Relaxed structures from a DFT study of In on Sn's site in SnO2 (P42/mnm)

They can include metastable forms, forms that only their symmetry keeps from distorting, and reference structures, such as a clean host or a free molecule. Many lattices were held, and may come from another functional.

A supercell with the defect (1 In, 48 O and 23 Sn atoms, charge -1), relaxed in r2SCAN:
72
Lattice="9.5296 0 0 0 9.5296 0 0 0 9.6208" pbc="T T T"
In 0 0 0
Sn 4.765 0 0
O 1.5 1.501 0
O 6.217 1.461 0
O 3.326 3.326 0
O 8.068 3.312 0
Sn 0 4.765 0
Sn 4.765 4.765 0
O 1.461 6.217 0
O 6.204 6.204 0
O 8.029 8.029 0
O 3.313 8.068 0
O 3.847 0.927 1.607
Sn 2.383 2.383 1.598
Sn 7.154 2.376 1.61
O 0.927 3.847 1.607
O 5.693 3.836 1.608
O 3.836 5.693 1.607
O 8.602 5.683 1.607
Sn 7.146 7.146 1.598
Sn 2.376 7.154 1.61
O 5.683 8.602 1.607
O 8.58 0.949 1.676
O 0.95 8.58 1.676
Sn 0 0 3.202
Sn 4.765 0 3.209
O 1.466 1.466 3.212
O 6.195 1.476 3.218
O 3.309 3.309 3.206
O 8.054 3.334 3.218
Sn 0 4.765 3.209
Sn 4.765 4.765 3.206
O 1.476 6.195 3.218
O 6.22 6.22 3.206
O 3.334 8.054 3.218
O 8.063 8.063 3.212
O 3.832 0.919 4.81
O 8.603 0.926 4.81
Sn 2.382 2.382 4.81
Sn 7.148 2.382 4.81
O 0.918 3.832 4.811
O 5.687 3.842 4.81
O 3.842 5.687 4.81
O 8.611 5.697 4.81
Sn 2.382 7.148 4.81
Sn 7.147 7.147 4.81
O 0.926 8.603 4.81
O 5.698 8.611 4.81
Sn 0 0 6.419
Sn 4.765 0 6.412
O 1.466 1.466 6.409
O 6.195 1.476 6.402
O 3.309 3.309 6.414
O 8.054 3.334 6.402
Sn 0 4.765 6.412
Sn 4.765 4.765 6.415
O 1.476 6.195 6.402
O 6.22 6.22 6.414
O 3.334 8.054 6.402
O 8.063 8.063 6.409
O 8.579 0.95 7.944
O 0.95 8.58 7.945
O 3.847 0.927 8.013
Sn 2.383 2.383 8.023
Sn 7.153 2.376 8.01
O 0.927 3.847 8.013
O 5.693 3.836 8.013
O 3.836 5.693 8.013
O 8.602 5.683 8.013
Sn 7.146 7.146 8.023
Sn 2.376 7.154 8.011
O 5.683 8.602 8.013

A supercell with the defect (1 In, 128 O and 63 Sn atoms, charge -1), relaxed in r2SCAN:
192
Lattice="-9.5296 -9.5296 0 9.5296 -9.5296 0 0 -9.5296 12.8278" pbc="T T T"
O -1.464 -15.743 0
Sn 0 -14.301 0
O -3.306 -12.837 0
O 1.454 -12.834 0
O -6.214 -10.994 0
O -1.456 -10.985 0
O 3.304 -10.983 0
Sn -4.771 -9.53 0
Sn 0 -9.53 0
Sn 4.771 -9.529 0
O -3.304 -8.076 0
O 1.456 -8.074 0
O 6.214 -8.065 0
O -8.028 -8.028 0
O -6.203 -6.202 0
O -1.454 -6.225 0
O 3.306 -6.222 0
Sn -4.765 -4.765 0
Sn 0 -4.758 0
Sn 4.765 -4.765 0
O -3.327 -3.327 0
O 1.464 -3.316 0
O -1.502 -1.502 0
In 0 0 0
Sn -2.376 -16.684 1.61
Sn 2.384 -16.675 1.598
O -3.84 -15.22 1.604
O 0.929 -15.205 1.611
O -5.69 -13.369 1.604
O -0.923 -13.362 1.602
O 3.837 -13.366 1.609
Sn -7.154 -11.905 1.61
Sn -2.382 -11.912 1.603
Sn 2.383 -11.913 1.604
Sn 7.146 -11.913 1.598
O -3.832 -10.453 1.602
O 0.924 -10.455 1.604
O 5.675 -10.459 1.611
O -5.675 -8.6 1.61
O -0.924 -8.605 1.604
O 3.833 -8.606 1.602
Sn -2.383 -7.147 1.604
Sn 2.382 -7.147 1.603
O -3.837 -5.693 1.609
O 0.923 -5.697 1.602
O -0.929 -3.854 1.61
O -0.95 -18.109 1.678
O -8.58 -10.48 1.678
Sn 0 -19.059 3.2
O -3.338 -17.581 3.22
O 1.466 -17.593 3.214
O -1.478 -15.721 3.22
O 3.311 -15.748 3.206
Sn -4.765 -14.294 3.207
Sn -0.003 -14.291 3.208
Sn 4.765 -14.294 3.205
O -8.051 -12.868 3.22
O -3.306 -12.836 3.21
O 1.453 -12.832 3.209
O 6.219 -12.841 3.206
O -6.192 -11.007 3.22
O -1.457 -10.986 3.208
O 3.302 -10.982 3.209
O 8.063 -10.995 3.214
Sn -4.762 -9.533 3.208
Sn 0 -9.53 3.208
Sn 4.762 -9.526 3.208
O -3.302 -8.077 3.209
O 1.457 -8.073 3.208
O -1.453 -6.227 3.209
O 3.306 -6.223 3.21
Sn 0.003 -4.768 3.208
O 0.926 -19.986 4.818
O -0.926 -18.133 4.818
O 3.844 -18.133 4.812
Sn -2.383 -16.677 4.81
Sn 2.383 -16.676 4.806
O -3.842 -15.217 4.816
O 0.925 -15.215 4.812
O 5.69 -15.22 4.81
O -5.687 -13.371 4.816
O -0.921 -13.36 4.815
O 3.839 -13.368 4.81
O 8.604 -13.374 4.812
Sn -7.147 -11.912 4.81
Sn -2.382 -11.911 4.813
Sn 2.382 -11.911 4.811
Sn 7.147 -11.912 4.806
O -3.831 -10.451 4.815
O 0.924 -10.454 4.812
O 5.685 -10.456 4.812
O -0.924 -8.605 4.812
O 3.831 -8.608 4.815
Sn -2.382 -7.148 4.811
Sn 2.382 -7.148 4.813
O 0.921 -5.699 4.814
O -1.458 -20.517 6.413
Sn 0 -19.059 6.411
O -3.31 -17.6 6.415
O 1.458 -17.602 6.413
O 6.22 -17.6 6.413
O -6.223 -15.752 6.417
O 3.307 -15.752 6.411
O -1.46 -15.749 6.415
O 8.07 -15.749 6.413
Sn -4.765 -14.294 6.416
Sn 0 -14.294 6.414
Sn 4.765 -14.294 6.412
O -8.07 -12.84 6.415
O -3.307 -12.837 6.417
O 1.46 -12.84 6.413
O 6.223 -12.837 6.411
O -6.22 -10.989 6.415
O -1.458 -10.987 6.415
O 3.31 -10.989 6.413
Sn -4.765 -9.53 6.414
Sn 0 -9.529 6.417
Sn 4.765 -9.53 6.414
O 1.458 -8.072 6.415
Sn 0 -4.765 6.414
O -0.921 -22.89 8.013
Sn -2.382 -21.441 8.015
Sn 2.382 -21.441 8.017
O -3.831 -19.98 8.013
O 0.924 -19.984 8.016
O -5.685 -18.133 8.016
O -0.924 -18.134 8.016
O 3.831 -18.138 8.013
Sn -7.147 -16.676 8.021
Sn -2.382 -16.677 8.017
Sn 2.382 -16.678 8.015
Sn 7.147 -16.677 8.018
O -8.604 -15.215 8.016
O -3.839 -15.22 8.018
O 0.921 -15.228 8.013
O 5.687 -15.218 8.012
O -5.69 -13.368 8.018
O -0.925 -13.373 8.016
O 3.842 -13.371 8.012
Sn -2.383 -11.912 8.021
Sn 2.383 -11.912 8.018
O -3.844 -10.456 8.016
O 0.926 -10.456 8.01
O -0.926 -8.603 8.01
Sn -0.003 -23.821 9.62
O -3.306 -22.366 9.618
O 1.453 -22.361 9.618
O -1.457 -20.515 9.62
O 3.302 -20.512 9.618
Sn -4.762 -19.063 9.62
Sn 0 -19.059 9.62
Sn 4.762 -19.056 9.62
O -8.063 -17.593 9.613
O -3.302 -17.606 9.618
O 1.457 -17.603 9.62
O 6.192 -17.581 9.608
O -1.453 -15.757 9.618
O 3.306 -15.753 9.618
O -6.219 -15.748 9.622
O 8.051 -15.721 9.608
Sn -4.765 -14.294 9.623
Sn 0.003 -14.298 9.62
Sn 4.765 -14.294 9.621
O 1.478 -12.868 9.608
O -3.311 -12.841 9.622
O -1.466 -10.995 9.613
O 3.338 -11.007 9.608
Sn 0 -9.529 9.628
O 0.95 -10.48 11.15
O 0.929 -24.735 11.217
O -0.923 -22.891 11.225
O 3.837 -22.895 11.219
Sn -2.382 -21.442 11.224
Sn 2.383 -21.442 11.224
O -3.833 -19.983 11.225
O 0.924 -19.984 11.224
O 5.675 -19.988 11.217
O -5.675 -18.13 11.217
O -0.924 -18.134 11.224
O 3.832 -18.135 11.226
O 8.58 -18.109 11.15
Sn -7.146 -16.676 11.23
Sn -2.383 -16.676 11.224
Sn 2.382 -16.677 11.224
Sn 7.154 -16.684 11.218
O -3.837 -15.223 11.219
O 0.923 -15.227 11.226
O 5.69 -15.22 11.224
O -0.929 -13.384 11.217
O 3.84 -13.369 11.223
Sn -2.384 -11.913 11.23
Sn 2.376 -11.905 11.217

A supercell with the defect (1 In, 48 O and 23 Sn atoms, charge -1), relaxed in HSE06:
72
Lattice="9.5124 0 0 0 9.5124 0 0 0 9.5805" pbc="T T T"
In 0 0 0
Sn 4.756 0 0
O 1.501 1.501 0
O 6.207 1.459 0
O 3.32 3.32 0
O 8.053 3.305 0
Sn 0 4.756 0
Sn 4.756 4.756 0
O 1.459 6.207 0
O 6.192 6.192 0
O 8.011 8.011 0
O 3.305 8.053 0
O 3.841 0.925 1.6
Sn 2.38 2.38 1.591
Sn 7.142 2.371 1.604
O 0.925 3.841 1.601
O 5.682 3.83 1.601
O 3.83 5.682 1.601
O 8.587 5.671 1.6
Sn 2.371 7.141 1.604
Sn 7.133 7.133 1.591
O 5.671 8.587 1.601
O 8.565 0.948 1.671
O 0.948 8.564 1.671
Sn 0 0 3.188
Sn 4.756 0 3.195
O 1.465 1.465 3.198
O 6.186 1.473 3.205
O 3.303 3.303 3.193
O 8.04 3.326 3.205
Sn 0 4.756 3.195
Sn 4.756 4.756 3.192
O 1.473 6.186 3.205
O 6.21 6.21 3.193
O 3.326 8.04 3.205
O 8.048 8.047 3.198
O 3.827 0.917 4.79
O 8.589 0.923 4.79
Sn 2.378 2.378 4.79
Sn 7.135 2.377 4.79
O 0.917 3.827 4.79
O 5.676 3.836 4.79
O 3.836 5.676 4.79
O 8.596 5.686 4.79
Sn 2.377 7.135 4.79
Sn 7.135 7.135 4.79
O 0.923 8.589 4.79
O 5.686 8.596 4.79
Sn 0 0 6.392
Sn 4.756 0 6.385
O 1.465 1.465 6.382
O 6.186 1.473 6.375
O 3.303 3.303 6.387
O 8.04 3.326 6.375
Sn 0 4.756 6.385
Sn 4.756 4.756 6.388
O 1.473 6.186 6.375
O 6.21 6.21 6.387
O 3.326 8.04 6.375
O 8.047 8.048 6.382
O 8.564 0.948 7.91
O 0.948 8.565 7.91
O 3.841 0.925 7.98
Sn 2.38 2.38 7.989
Sn 7.142 2.371 7.977
O 0.925 3.841 7.98
O 5.682 3.83 7.979
O 3.83 5.682 7.979
O 8.587 5.671 7.98
Sn 2.371 7.142 7.977
Sn 7.133 7.133 7.989
O 5.671 8.587 7.98

A supercell with the defect (1 In, 48 O and 23 Sn atoms, charge -1), relaxed in PBEsol:
72
Lattice="9.5435 0 0 0 9.5435 0 0 0 9.6478" pbc="T T T"
In 0 0 0
Sn 4.772 0 0
O 1.502 1.502 0
O 6.228 1.466 0
O 3.329 3.329 0
O 8.078 3.316 0
Sn 0 4.772 0
Sn 4.772 4.772 0
O 1.466 6.228 0
O 6.215 6.215 0
O 8.041 8.041 0
O 3.316 8.078 0
O 3.854 0.927 1.612
Sn 2.387 2.386 1.602
Sn 7.166 2.378 1.614
O 5.7 3.843 1.612
O 0.927 3.854 1.612
O 3.843 5.7 1.612
O 8.617 5.689 1.612
Sn 2.378 7.165 1.615
Sn 7.157 7.157 1.602
O 5.69 8.617 1.612
O 8.596 0.947 1.675
O 0.947 8.596 1.675
Sn 0 0 3.21
Sn 4.772 0 3.218
O 1.47 1.47 3.22
O 6.206 1.48 3.227
O 3.312 3.312 3.215
O 8.063 3.337 3.227
Sn 0 4.772 3.218
Sn 4.772 4.772 3.214
O 1.48 6.206 3.227
O 6.231 6.231 3.215
O 3.337 8.063 3.227
O 8.074 8.074 3.22
O 3.839 0.918 4.824
O 8.618 0.925 4.824
Sn 2.386 2.386 4.824
Sn 7.158 2.385 4.824
O 0.918 3.839 4.824
O 5.694 3.85 4.824
O 3.85 5.694 4.824
O 8.626 5.705 4.824
Sn 2.385 7.158 4.824
Sn 7.158 7.158 4.824
O 0.925 8.618 4.824
O 5.705 8.626 4.824
Sn 0 0 6.437
Sn 4.772 0 6.43
O 1.47 1.47 6.427
O 6.206 1.48 6.421
O 3.312 3.312 6.433
O 8.063 3.337 6.421
Sn 0 4.772 6.43
Sn 4.772 4.772 6.433
O 1.48 6.206 6.421
O 6.231 6.231 6.433
O 3.337 8.063 6.421
O 8.074 8.074 6.427
O 3.854 0.927 8.036
O 8.596 0.947 7.972
Sn 2.387 2.387 8.046
Sn 7.165 2.378 8.033
O 5.7 3.843 8.036
O 0.927 3.854 8.036
O 3.843 5.7 8.036
O 8.617 5.69 8.036
Sn 2.378 7.166 8.033
Sn 7.157 7.157 8.046
O 0.947 8.596 7.973
O 5.689 8.617 8.036
